Computed properties of Pb3Mg2Sn3S8 (Cm)

This crystal was built from Pb3Cd2Sn3S8 (Cm; itself made from Pb3CdSe4 by substitution) by replacing Cd by Mg.

PBEsol: plane-wave DFT (VASP), gave the structure
PET-OMAD-S: machine-learned potential, relaxed for itself
r2SCAN: meta-GGA DFT (VASP), at the PBEsol geometry

Computing times, on virtual CPUs of a shared AMD EPYC server
Method | k-points | One run
PBEsol (VASP) | 6×3×6 | 3.6 min on 4 CPUs
r2SCAN (VASP) | 6×3×6 | 4.6 min on 8 CPUs
PET-OMAD-S | n/a | under 1 s on 1 CPU
One run is the wall time to compute the 16-atom cell from scratch, at fixed geometry with those k-points, plus any analysis of its bands, orbitals and charges, which differs between methods.

Spin-orbit coupling is left out of the properties listed below, though the crystal holds Pb. The formation energy's elemental references include the S8 molecule.

data_Pb3Mg2Sn3S8
_symmetry_space_group_name_H-M 'Cm'
_symmetry_Int_Tables_number 8
_cell_length_a 26.617
_cell_length_b 4.003
_cell_length_c 6.924
_cell_angle_alpha 90
_cell_angle_beta 95.08
_cell_angle_gamma 90
loop_
_atom_site_label
_atom_site_fract_x
_atom_site_fract_y
_atom_site_fract_z
S1 0.318 0 0.4328
S2 0.9457 0 0.3199
S3 0.5478 0 0.1836
S4 0.188 0 0.0669
S5 0.8165 0 0.9467
S6 0.4469 0 0.8127
S7 0.0502 0 0.6844
S8 0.6842 0 0.5594
Mg1 0.9988 0 0.9982
Mg2 0.499 0 0.5012
Sn1 0.7526 0 0.2488
Sn2 0.381 0 0.1273
Sn3 0.8812 0 0.6243
Pb1 0.1183 0 0.3715
Pb2 0.6202 0 0.8741
Pb3 0.2515 0 0.748

Mg has 6 S at 2.65 to 2.74 Å; Sn has 6 S at 2.81 to 2.94 Å; Pb has 6 S at 2.88 to 3.01 Å.

Band gap (eV): r2SCAN gives 0.18
Formation energy (eV/atom): PBEsol gives −0.703, PET-OMAD-S gives −0.719
Volume per atom (Å³): PBEsol gives 22.96, PET-OMAD-S gives 22.83
Bulk modulus (GPa): PET-OMAD-S gives 60

At 0 K, PET-OMAD-S finds no imaginary vibration in a supercell of 64 atoms.